Relaxed structures: Ni2MnFe

In Ni2MnFe, every Mn atom was replaced by Al or Mo. Each began in the structure of Ni2MnFe, and the atoms and the lattice relaxed within its symmetry.

Ni2AlFe (P4/mmm), held on the lattice of Ni2MnFe, spin-polarized, relaxed in PBE (VASP):
{"group": "P4/mmm", "cell": {"a": 2.626, "c": 6.867}, "sites": [["Al", "1a", 0, 0, 0], ["Fe", "1b", 0, 0, 0.5], ["Ni", "2h", 0.5, 0.5, 0.2464]]}
